Relaxed structures: SrMgCuSb2

In SrMgCuSb2, every Sb atom was replaced by P, As or Bi. Each began in the structure of SrMgCuSb2, and the atoms and the lattice relaxed within its symmetry.

SrMgCuSb2 (P3m1), relaxed in RPBE (VASP):
{"group": "P3m1", "cell": {"a": 4.574, "c": 8.059}, "sites": [["Cu", "1b", "1/3", "2/3", 0.3832], ["Mg", "1a", 0, 0, 0.6138], ["Sb", "1a", 0, 0, 0.2678], ["Sb", "1b", "1/3", "2/3", 0.735], ["Sr", "1c", "2/3", "1/3", 0.0001]]}

SrMgCuSb2 (P3m1), relaxed in LAK (VASP):
{"group": "P3m1", "cell": {"a": 4.56, "c": 8.023}, "sites": [["Cu", "1b", "1/3", "2/3", 0.383], ["Mg", "1a", 0, 0, 0.615], ["Sb", "1a", 0, 0, 0.2688], ["Sb", "1b", "1/3", "2/3", 0.7342], ["Sr", "1c", "2/3", "1/3", 0.999]]}

SrMgCuSb2 (P3m1), relaxed in PBE (SIESTA):
{"group": "P3m1", "cell": {"a": 4.523, "c": 7.93}, "sites": [["Cu", "1b", "1/3", "2/3", 0.382], ["Mg", "1a", 0, 0, 0.6125], ["Sb", "1a", 0, 0, 0.2647], ["Sb", "1b", "1/3", "2/3", 0.7389], ["Sr", "1c", "2/3", "1/3", 0.0019]]}

SrMgCuP2 (P3m1), relaxed in RPBE (VASP):
{"group": "P3m1", "cell": {"a": 4.156, "c": 7.331}, "sites": [["Cu", "1b", "1/3", "2/3", 0.374], ["Mg", "1a", 0, 0, 0.618], ["P", "1a", 0, 0, 0.274], ["P", "1b", "1/3", "2/3", 0.7297], ["Sr", "1c", "2/3", "1/3", 0.0043]]}

SrMgCuP2 (P3m1), relaxed in PBE (SIESTA):
{"group": "P3m1", "cell": {"a": 4.125, "c": 7.238}, "sites": [["Cu", "1b", "1/3", "2/3", 0.3742], ["Mg", "1a", 0, 0, 0.6174], ["P", "1a", 0, 0, 0.2717], ["P", "1b", "1/3", "2/3", 0.7312], ["Sr", "1c", "2/3", "1/3", 0.0054]]}

SrMgCuAs2 (P3m1), relaxed in RPBE (VASP):
{"group": "P3m1", "cell": {"a": 4.298, "c": 7.541}, "sites": [["As", "1a", 0, 0, 0.2705], ["As", "1b", "1/3", "2/3", 0.7329], ["Cu", "1b", "1/3", "2/3", 0.3768], ["Mg", "1a", 0, 0, 0.6166], ["Sr", "1c", "2/3", "1/3", 0.0032]]}

SrMgCuAs2 (P3m1), relaxed in PBE (SIESTA):
{"group": "P3m1", "cell": {"a": 4.262, "c": 7.418}, "sites": [["As", "1a", 0, 0, 0.2675], ["As", "1b", "1/3", "2/3", 0.7354], ["Cu", "1b", "1/3", "2/3", 0.3763], ["Mg", "1a", 0, 0, 0.616], ["Sr", "1c", "2/3", "1/3", 0.0048]]}

SrMgCuBi2 (P3m1), relaxed in RPBE (VASP):
{"group": "P3m1", "cell": {"a": 4.684, "c": 8.275}, "sites": [["Bi", "1a", 0, 0, 0.2646], ["Bi", "1b", "1/3", "2/3", 0.7383], ["Cu", "1b", "1/3", "2/3", 0.3884], ["Mg", "1a", 0, 0, 0.6101], ["Sr", "1c", "2/3", "1/3", 0.9985]]}

SrMgCuBi2 (P3m1), relaxed in LAK (VASP):
{"group": "P3m1", "cell": {"a": 4.691, "c": 8.211}, "sites": [["Bi", "1a", 0, 0, 0.2631], ["Bi", "1b", "1/3", "2/3", 0.7387], ["Cu", "1b", "1/3", "2/3", 0.3893], ["Mg", "1a", 0, 0, 0.6098], ["Sr", "1c", "2/3", "1/3", 0.9991]]}

SrMgCuBi2 (P3m1), relaxed in PBE (SIESTA):
{"group": "P3m1", "cell": {"a": 4.624, "c": 8.105}, "sites": [["Bi", "1a", 0, 0, 0.2608], ["Bi", "1b", "1/3", "2/3", 0.7427], ["Cu", "1b", "1/3", "2/3", 0.3863], ["Mg", "1a", 0, 0, 0.6097], ["Sr", "1c", "2/3", "1/3", 0.0005]]}

SrMgCuAs2 (P3m1), held on the lattice of SrMgCuSb2, relaxed in PBEsol (GPAW):
{"group": "P3m1", "cell": {"a": 4.438, "c": 7.84}, "sites": [["As", "1a", 0, 0, 0.2761], ["As", "1b", "1/3", "2/3", 0.7238], ["Cu", "1b", "1/3", "2/3", 0.3811], ["Mg", "1a", 0, 0, 0.6144], ["Sr", "1c", "2/3", "1/3", 0.0046]]}

SrMgCuAs2 (P3m1), held on the lattice of SrMgCuSb2, relaxed in RPBE (VASP):
{"group": "P3m1", "cell": {"a": 4.573, "c": 8.061}, "sites": [["As", "1a", 0, 0, 0.2774], ["As", "1b", "1/3", "2/3", 0.7224], ["Cu", "1b", "1/3", "2/3", 0.3835], ["Mg", "1a", 0, 0, 0.6138], ["Sr", "1c", "2/3", "1/3", 0.0028]]}

SrMgCuAs2 (P3m1), held on the lattice of SrMgCuSb2, relaxed in PBE (SIESTA):
{"group": "P3m1", "cell": {"a": 4.522, "c": 7.932}, "sites": [["As", "1a", 0, 0, 0.275], ["As", "1b", "1/3", "2/3", 0.7267], ["Cu", "1b", "1/3", "2/3", 0.3791], ["Mg", "1a", 0, 0, 0.6141], ["Sr", "1c", "2/3", "1/3", 0.0051]]}
